Relaxed structures: In2Te

Films of In2Te with (100) faces were cut to different thicknesses. Each has the bulk's composition, and bare surfaces. The in-plane lattice was held at the bulk's, and all atoms relaxed.

The (100) surface of In2Te (Cmcm), 4.3 Å film, relaxed in r2SCAN:
12
Lattice="6.3897 0 0 0 13.1481 0 0 0 15.1735" pbc="T T F"
Te 1.597 2.517 6.078
Te 4.792 10.632 6.078
In 4.792 2.454 6.62
In 1.597 10.694 6.62
In 4.792 6.36 7.332
In 1.597 6.788 7.332
In 1.597 0.214 7.842
In 4.792 12.934 7.842
In 1.597 4.12 8.554
In 4.792 9.028 8.554
Te 4.792 4.058 9.095
Te 1.597 9.091 9.095

The (100) surface of In2Te (Cmcm), 4.3 Å film, relaxed in PBEsol:
12
Lattice="6.2767 0 0 0 12.9467 0 0 0 15.1735" pbc="T T F"
Te 1.569 2.526 6.042
Te 4.708 10.421 6.042
In 4.708 2.458 6.597
In 1.569 10.489 6.597
In 4.708 6.259 7.386
In 1.569 6.688 7.386
In 1.569 0.215 7.787
In 4.708 12.732 7.787
In 1.569 4.015 8.576
In 4.708 8.931 8.576
Te 4.708 3.947 9.131
Te 1.569 8.999 9.131

The (100) surface of In2Te (Cmcm), 6.5 Å film, relaxed in r2SCAN:
18
Lattice="6.3897 0 0 0 13.1481 0 0 0 17.3471" pbc="T T F"
Te 1.597 2.249 6.429
Te 4.792 10.899 6.429
In 4.792 1.885 6.6
In 1.597 11.263 6.6
In 1.597 6.519 6.851
In 4.792 6.629 6.851
In 1.597 0.359 8.674
In 1.597 4.09 8.674
Te 4.792 4.234 8.674
Te 1.597 8.914 8.674
In 4.792 9.058 8.674
In 4.792 12.789 8.674
In 1.597 6.519 10.496
In 4.792 6.629 10.496
In 4.792 1.885 10.747
In 1.597 11.263 10.747
Te 1.597 2.249 10.918
Te 4.792 10.899 10.918

The (100) surface of In2Te (Cmcm), 6.5 Å film, relaxed in PBEsol:
18
Lattice="6.2767 0 0 0 12.9467 0 0 0 17.3471" pbc="T T F"
Te 1.569 2.18 6.4
Te 4.708 10.766 6.4
In 4.708 1.832 6.617
In 1.569 11.115 6.617
In 1.569 6.393 6.884
In 4.708 6.554 6.884
In 1.569 0.349 8.674
In 1.569 3.98 8.674
Te 4.708 4.155 8.674
Te 1.569 8.792 8.674
In 4.708 8.967 8.674
In 4.708 12.598 8.674
In 1.569 6.393 10.464
In 4.708 6.554 10.464
In 4.708 1.832 10.731
In 1.569 11.115 10.731
Te 1.569 2.18 10.947
Te 4.708 10.766 10.947

The (100) surface of In2Te (Cmcm), 8.7 Å film, relaxed in r2SCAN:
24
Lattice="6.3897 0 0 0 13.1481 0 0 0 19.5206" pbc="T T F"
Te 1.597 1.768 6.368
Te 4.792 11.38 6.368
In 4.792 1.524 6.554
In 1.597 11.624 6.554
In 1.597 6.547 6.671
In 4.792 6.601 6.671
In 1.597 4.046 8.349
In 4.792 9.102 8.349
Te 4.792 4.178 8.531
Te 1.597 8.97 8.531
In 1.597 0.161 9.062
In 4.792 12.987 9.062
In 4.792 6.413 10.458
In 1.597 6.735 10.458
Te 1.597 2.396 10.99
Te 4.792 10.752 10.99
In 4.792 2.528 11.171
In 1.597 10.62 11.171
In 4.792 0.027 12.85
In 1.597 13.121 12.85
In 1.597 5.05 12.967
In 4.792 8.099 12.967
Te 4.792 4.806 13.153
Te 1.597 8.342 13.153

The (100) surface of In2Te (Cmcm), 8.7 Å film, relaxed in PBEsol:
24
Lattice="6.2767 0 0 0 12.9467 0 0 0 19.5206" pbc="T T F"
Te 1.569 1.704 6.391
Te 4.708 11.243 6.391
In 4.708 1.475 6.598
In 1.569 11.471 6.598
In 1.569 6.429 6.704
In 4.708 6.518 6.704
In 1.569 3.953 8.37
In 4.708 8.993 8.37
Te 4.708 4.085 8.504
Te 1.569 8.861 8.504
In 1.569 0.116 9.139
In 4.708 12.831 9.139
In 4.708 6.357 10.381
In 1.569 6.589 10.381
Te 1.569 2.388 11.017
Te 4.708 10.559 11.017
In 4.708 2.52 11.15
In 1.569 10.427 11.15
In 4.708 0.044 12.817
In 1.569 12.902 12.817
In 1.569 4.998 12.923
In 4.708 7.949 12.923
Te 4.708 4.769 13.13
Te 1.569 8.177 13.13
